Relaxed structures: K3AlO3

One point defect at a time was put into K3AlO3: O vacancy (3-fold site); Al vacancy; K vacancy (site 2 of 3). The perfect cell has 28 atoms. Its lattice was held, and the atoms relaxed.

K3AlO3 (C2/m), relaxed in r2SCAN:
{"group": "C2/m", "cell": {"a": 6.973, "b": 10.97, "c": 6.441, "beta": 102.71}, "sites": [["Al", "4i", 0.1623, 0, 0.6456], ["K", "4g", 0, 0.1953, 0], ["K", "4h", 0, 0.266, 0.5], ["K", "4i", 0.1283, 0.5, 0.8529], ["O", "4i", 0.0996, 0, 0.3545], ["O", "8j", 0.2172, 0.3687, 0.2376]]}

A neutral O vacancy (3-fold site) in K3AlO3 (C2/m), 28-atom cell, relaxed in r2SCAN:
27
Lattice="-6.9731 0 0.0004 2.07 -5.485 6.2827 2.07 5.485 6.2827" pbc="T T T"
K -4.6 0 0.91
Al -1.628 0 2.215
K -4.205 -2.57 3.14
K -4.205 2.57 3.14
O -1.581 0 4.027
Al 0.241 0 4.066
O -2.604 -4.045 4.8
O 0.872 -1.445 4.836
O 0.872 1.445 4.836
O -2.604 4.045 4.8
K -3.793 0 5.35
K -4.905 -3.292 6.245
K -4.905 3.292 6.245
K -1.419 -2.147 6.292
K -1.419 2.147 6.292
K 0.972 0 7.219
O -0.237 -4.042 7.775
O -3.715 -1.438 7.765
O -3.715 1.438 7.765
O -0.237 4.042 7.775
Al -3.042 0 8.502
O -1.217 0 8.517
K 1.351 -2.531 9.434
K 1.351 2.531 9.434
O -3.031 0 10.329
Al -1.206 0 10.345
K 1.77 0 11.648

A neutral O vacancy (3-fold site) in K3AlO3 (C2/m), 28-atom cell, relaxed in PBEsol:
27
Lattice="-6.939 0 -0.0105 2.0697 -5.4836 6.2774 2.0697 5.4836 6.2774" pbc="T T T"
K -4.585 0 0.91
Al -1.625 0 2.203
K -4.179 -2.588 3.128
K -4.179 2.588 3.128
O -1.571 0 4.022
Al 0.256 0 4.064
O -2.574 -4.037 4.797
O 0.889 -1.453 4.832
O 0.889 1.453 4.832
O -2.574 4.037 4.797
K -3.764 0 5.338
K -4.869 -3.283 6.23
K -4.869 3.283 6.23
K -1.402 -2.16 6.281
K -1.402 2.16 6.281
K 0.982 0 7.208
O -3.694 -1.446 7.742
O -3.694 1.446 7.742
O -0.234 -4.032 7.757
O -0.234 4.032 7.757
Al -3.019 0 8.483
O -1.187 0 8.498
K 1.36 -2.547 9.421
K 1.36 2.547 9.421
O -3.011 0 10.317
Al -1.179 0 10.334
K 1.773 0 11.637

A neutral O vacancy (3-fold site) in K3AlO3 (C2/m), 28-atom cell, relaxed in r2SCAN+rVV10:
27
Lattice="-6.9494 0 -0.003 2.0661 -5.4326 6.2422 2.0661 5.4326 6.2422" pbc="T T T"
K -4.589 0 0.907
Al -1.622 0 2.2
K -4.185 -2.536 3.117
K -4.185 2.536 3.117
O -1.575 0 4.011
Al 0.248 0 4.032
O -2.589 -3.996 4.773
O 0.878 -1.442 4.803
O 0.878 1.442 4.803
O -2.589 3.996 4.773
K -3.779 0 5.313
K -4.887 -3.277 6.199
K -1.411 -2.108 6.247
K -1.411 2.108 6.247
K -4.887 3.277 6.199
K 0.972 0 7.167
O -0.235 -3.992 7.72
O -3.704 -1.436 7.709
O -3.704 1.436 7.709
O -0.235 3.992 7.72
Al -3.033 0 8.445
O -1.209 0 8.452
K 1.353 -2.493 9.372
K 1.353 2.493 9.372
O -3.018 0 10.27
Al -1.193 0 10.278
K 1.764 0 11.575

A neutral Al vacancy in K3AlO3 (C2/m), 28-atom cell, spin-polarized, relaxed in r2SCAN:
27
Lattice="-6.9731 0 0.0004 2.07 -5.485 6.2827 2.07 5.485 6.2827" pbc="T T T"
K -4.573 0 0.89
O 0.072 0 1.981
Al -1.698 0 2.145
K -4.124 -2.595 3.122
K -4.124 2.595 3.122
K -0.634 -2.681 3.187
K -0.634 2.681 3.187
O -1.805 0 3.928
O -2.556 -4.039 4.736
O -2.556 4.039 4.736
O 1.023 -1.702 5.052
O 1.023 1.702 5.052
K -3.894 0 5.359
K -1.45 -2.097 6.272
K -1.45 2.097 6.272
K -4.832 -3.466 6.356
K -4.832 3.466 6.356
K 0.941 0 7.276
O -0.311 -4.037 7.707
O -0.311 4.037 7.707
O -3.759 -1.451 7.815
O -3.759 1.451 7.815
Al -3.084 0 8.534
O -1.265 0 8.476
Al -1.171 0 10.3
O -2.991 0 10.361
K 1.753 0 11.552

A neutral Al vacancy in K3AlO3 (C2/m), 28-atom cell, spin-polarized, relaxed in PBEsol:
27
Lattice="-6.939 0 -0.0105 2.0697 -5.4836 6.2774 2.0697 5.4836 6.2774" pbc="T T T"
K -4.555 0 0.87
O 0.049 0 1.813
Al -1.691 0 2.155
K -4.093 -2.597 3.142
K -4.093 2.597 3.142
K -0.597 -2.644 3.197
K -0.597 2.644 3.197
O -1.835 0 3.931
O -2.498 -4.035 4.722
O -2.498 4.035 4.722
O 1.024 -1.693 5.06
O 1.024 1.693 5.06
K -3.909 0 5.328
K -4.817 -3.446 6.33
K -1.43 -2.082 6.257
K -1.43 2.082 6.257
K -4.817 3.446 6.33
K 0.955 0 7.262
O -0.333 -4.028 7.716
O -0.333 4.028 7.716
O -3.731 -1.46 7.814
O -3.731 1.46 7.814
Al -3.051 0 8.525
O -1.228 0 8.453
Al -1.124 0 10.281
O -2.948 0 10.356
K 1.785 0 11.554

A neutral Al vacancy in K3AlO3 (C2/m), 28-atom cell, spin-polarized, relaxed in r2SCAN+rVV10:
27
Lattice="-6.9494 0 -0.003 2.0661 -5.4326 6.2422 2.0661 5.4326 6.2422" pbc="T T T"
K -4.555 0 0.888
O 0.09 0 1.999
Al -1.682 0 2.141
K -4.117 -2.554 3.094
K -4.117 2.554 3.094
K -0.631 -2.674 3.167
K -0.631 2.674 3.167
O -1.775 0 3.925
O -2.545 -3.989 4.709
O -2.545 3.989 4.709
O 1.018 -1.681 5.01
O 1.018 1.681 5.01
K -3.878 0 5.314
K -1.44 -2.055 6.224
K -1.44 2.055 6.224
K -4.815 -3.438 6.306
K -4.815 3.438 6.306
K 0.936 0 7.218
O -0.296 -3.989 7.656
O -0.296 3.989 7.656
O -3.75 -1.448 7.753
O -3.75 1.448 7.753
O -1.26 0 8.41
Al -3.077 0 8.474
Al -1.162 0 10.232
O -2.98 0 10.298
K 1.75 0 11.484

A neutral K vacancy (site 2 of 3) in K3AlO3 (C2/m), 28-atom cell, spin-polarized, relaxed in r2SCAN:
27
Lattice="-6.9731 0 0.0004 2.07 -5.485 6.2827 2.07 5.485 6.2827" pbc="T T T"
K -4.549 -0.268 1.09
Al -1.569 0.08 2.184
O 0.24 0.144 2.282
K -4.195 2.498 3.142
O -1.656 0.144 4.001
Al 0.153 0.08 4.099
O 0.886 1.479 4.847
O -2.593 4.064 4.801
O -2.54 -4.117 4.853
O 0.702 -1.369 4.898
K -3.84 -0.268 5.193
K -4.886 -3.325 6.081
K -4.887 3.322 6.245
K -1.432 -2.163 6.321
K -1.434 2.16 6.485
K 0.96 0.018 7.206
O -0.233 -4.006 7.718
O -3.78 1.368 7.713
O -0.048 4.116 7.667
O -3.726 -1.421 7.765
Al -3.036 0.009 8.52
O -1.222 -0.033 8.514
K 1.362 -2.539 9.424
K 1.362 2.616 9.424
O -3.027 -0.033 10.335
Al -1.214 0.009 10.329
K 1.764 0.018 11.642

A neutral K vacancy (site 2 of 3) in K3AlO3 (C2/m), 28-atom cell, spin-polarized, relaxed in PBEsol:
27
Lattice="-6.939 0 -0.0105 2.0697 -5.4836 6.2774 2.0697 5.4836 6.2774" pbc="T T T"
K -4.525 -0.235 1.065
Al -1.559 0.077 2.172
O 0.256 0.134 2.277
K -4.169 2.524 3.131
O -1.655 0.134 3.995
Al 0.159 0.077 4.1
O -2.503 -4.112 4.848
O 0.896 1.485 4.845
O -2.567 4.046 4.795
O 0.709 -1.373 4.912
K -3.814 -0.235 5.197
K -4.843 -3.312 6.042
K -4.852 3.306 6.227
K -1.417 -2.178 6.312
K -1.426 2.171 6.497
K 0.968 0.008 7.203
O -0.039 4.11 7.637
O -0.227 -3.999 7.705
O -3.703 -1.437 7.744
O -3.766 1.371 7.692
Al -3.017 0.006 8.5
O -1.195 -0.036 8.493
K 1.37 -2.554 9.413
K 1.37 2.628 9.413
O -3.005 -0.036 10.324
Al -1.183 0.006 10.317
K 1.772 0.008 11.624

A neutral K vacancy (site 2 of 3) in K3AlO3 (C2/m), 28-atom cell, spin-polarized, relaxed in r2SCAN+rVV10:
27
Lattice="-6.9494 0 -0.003 2.0661 -5.4326 6.2422 2.0661 5.4326 6.2422" pbc="T T T"
K -4.534 -0.297 1.092
Al -1.573 0.081 2.175
O 0.235 0.155 2.25
K -4.179 2.473 3.119
O -1.643 0.155 3.991
Al 0.165 0.081 4.066
O -2.529 -4.059 4.824
O 0.902 1.473 4.816
O -2.571 4.021 4.774
O 0.713 -1.373 4.855
K -3.824 -0.297 5.145
K -4.865 -3.313 6.065
K -4.867 3.312 6.201
K -1.425 -2.121 6.279
K -1.427 2.119 6.414
K 0.965 0.029 7.153
O -0.055 4.06 7.628
O -0.244 -3.959 7.667
O -3.721 -1.411 7.706
O -3.763 1.374 7.656
O -1.212 -0.037 8.448
Al -3.024 0.014 8.462
K 1.362 -2.499 9.363
K 1.362 2.575 9.363
O -3.014 -0.037 10.274
Al -1.201 0.014 10.26
K 1.759 0.029 11.572
